Relaxed structures: KLaTiO4

In KLaTiO4, every La atom was replaced by Y, Ce or Bi. Each began in the structure of KLaTiO4, and the atoms and the lattice relaxed within its symmetry.

KYTiO4 (P4/nmm), held on the lattice of KLaTiO4, relaxed in PBEsol (VASP):
{"group": "P4/nmm", "origin": 2, "cell": {"a": 3.819, "c": 13.416}, "sites": [["K", "2c", 0.25, 0.25, 0.3944], ["O", "2c", 0.25, 0.25, 0.6318], ["O", "2c", 0.25, 0.25, 0.9388], ["O", "4f", 0.25, 0.75, 0.2058], ["Ti", "2c", 0.25, 0.25, 0.7633], ["Y", "2c", 0.25, 0.25, 0.0983]]}
